Crystal record: Nb2Mn2FeAl (Cmcm)

Nb2Mn2FeAl was built from Nb2Mn3Al (P63/mmc) by replacing 33.3% of the Mn by Fe in an ordered pattern.

The geometry is from r2SCAN (our DFT code, 500 eV cutoff) under symmetry constraints. Values from PBEsol (our DFT code) and the machine-learned potential PET-OMat-S follow a separate relaxation.

Computing times, on virtual CPUs of a shared AMD EPYC server
Method | k-points | One run
r2SCAN (our DFT code) | 8×8×4 | 2.3 min on 2 CPUs
PBEsol (our DFT code) | 8×8×4 | 1.9 min on 1 CPU
MS1 (VASP) | 8×8×4 | not given
PET-OMat-S | n/a | under 1 s on 1 CPU
PBEsol+DMFT (w2dynamics) | 8×8×4 | not given
One run is the wall time to compute the 12-atom cell from scratch, at fixed geometry with those k-points, plus any analysis of its bands, orbitals and charges, which differs between methods. DMFT's k-points and times are for primitive cells, which can have fewer atoms, and one run covers its bands and all the iterations of its loop.

r2SCAN tends to overstate a metal's moments. The formation energy's elemental references include antiferromagnetic fcc Mn. The density of states is a broadened average over interpolated bands, and can be 20% or more from the value at the Fermi level itself. Bulk Nb2Mn2FeAl was computed with parallel spins. At its relaxed geometry under PBEsol, the lower of two antiparallel starts ends within 15 meV per magnetic atom, so the true order is left open. That test may not hold for r2SCAN, which finds much larger moments.

The crystal is orthorhombic, Cmcm (No. 63), with a = 4.947 Å, b = 8.439 Å, c = 8.065 Å. Its sites are Al 4a (0, 0, 0); Fe 4c (0, 0.170, 3/4); Mn 8g (0.257, 0.088, 1/4); Nb 8f (0, 0.334, 0.064).

Formation energy (eV/atom): r2SCAN gives −0.156, PBEsol gives −0.270, PET-OMat-S gives −0.277
Spin moment per atom (μB): r2SCAN gives 0.69, PBEsol gives 0.47
Volume per atom (Å³): r2SCAN gives 14.03, PBEsol gives 13.33, PET-OMat-S gives 13.81
Bulk modulus (GPa): r2SCAN gives 139, PBEsol gives 217, PET-OMat-S gives 171
Density of states within 0.4 eV of E_F (states/eV per atom): r2SCAN gives 0.84, PBEsol gives 0.99

It has no band gap in r2SCAN, and the states at the Fermi level are mainly Mn d and Nb d. Dynamical mean-field theory (PBEsol+DMFT in w2dynamics; U = 6.6 eV and J = 0.82 eV on Fe d; U = 6 eV and J = 0.76 eV on Mn d; U = 3 eV and J = 0.48 eV on Nb d) describes the paramagnet at 600 K. Such results depend on U and J. The paramagnet is a metal whose quasiparticles are damped, so its mass enhancement is rough. It has a mass enhancement of 2.6 and unscreened d moments of up to 1.4 μB.

At 0 K, PBEsol finds no imaginary vibration at the zone centre. Its r2SCAN energy of mixing from Nb2Mn3Al and Nb2Fe3Al in the P63/mmc structure is −16 meV/atom.